Relaxed structures: SnO2

Superlattices of SnO2 and TiO2 were built with (001) interfaces. Each has n planes of Sn and then n of Ti, and n was varied. Each stands free: its atoms and lattice relaxed, so the two kinds of layer share one in-plane lattice. The two pure crystals are given unstrained, in the same structure.

TiSnO4 (Cmmm), 1 + 1 superlattice, relaxed in PBE (GPAW):
{"group": "Cmmm", "cell": {"a": 6.695, "b": 6.719, "c": 3.093}, "sites": [["O", "4h", 0.2029, 0, 0.5], ["O", "4i", 0, 0.3137, 0], ["Sn", "2a", 0, 0, 0], ["Ti", "2c", 0, 0.5, 0.5]]}

TiSnO4 (P-421m), 2 + 2 superlattice, relaxed in PBE (GPAW):
{"group": "P-42_1m", "cell": {"a": 4.723, "c": 6.241}, "sites": [["O", "4e", 0.1908, 0.6908, 0.6361], ["O", "4e", 0.1984, 0.6984, 0.112], ["Sn", "2c", 0, 0.5, 0.3724], ["Ti", "2c", 0, 0.5, 0.884]]}
